Relaxed structures: CrSb

The crystal structure of CrSb was changed from P63/mmc to zinc blende or Pnma. The composition was held, and the atoms and the lattice relaxed within each structure's symmetry.

CrSb (F-43m), spin-polarized, unstable to distortion according to a learned potential, relaxed in PBEsol (VASP):
{"group": "F-43m", "cell": {"a": 6.027}, "sites": [["Cr", "4a", 0, 0, 0], ["Sb", "4d", 0.25, 0.25, 0.75]]}

CrSb (Cmcm), spin-polarized, relaxed in PBEsol (VASP):
{"group": "Cmcm", "cell": {"a": 3.943, "b": 6.835, "c": 5.733}, "sites": [["Cr", "4b", 0, 0.5, 0], ["Sb", "4c", 0, 0.1668, 0.25]]}
